Relaxed structures: NbRu2

In NbRu2, every Nb atom was replaced by Mo, Ta or W. Each began in the structure of NbRu2, and the atoms and the lattice relaxed within its symmetry.

MoRu2 (Fd-3m), unstable to distortion according to a learned potential, relaxed in PBE (GPAW):
{"group": "Fd-3m", "origin": 2, "cell": {"a": 7.108}, "sites": [["Mo", "8a", 0.125, 0.125, 0.125], ["Ru", "16d", 0, 0, 0.5]]}

TaRu2 (Fd-3m), unstable to distortion according to a learned potential, relaxed in PBE (GPAW):
{"group": "Fd-3m", "origin": 2, "cell": {"a": 7.198}, "sites": [["Ru", "16d", 0, 0, 0.5], ["Ta", "8a", 0.125, 0.125, 0.125]]}

WRu2 (Fd-3m), held on the lattice of NbRu2, relaxed in PBE (GPAW):
{"group": "Fd-3m", "origin": 2, "cell": {"a": 7.203}, "sites": [["Ru", "16d", 0, 0, 0.5], ["W", "8a", 0.125, 0.125, 0.125]]}
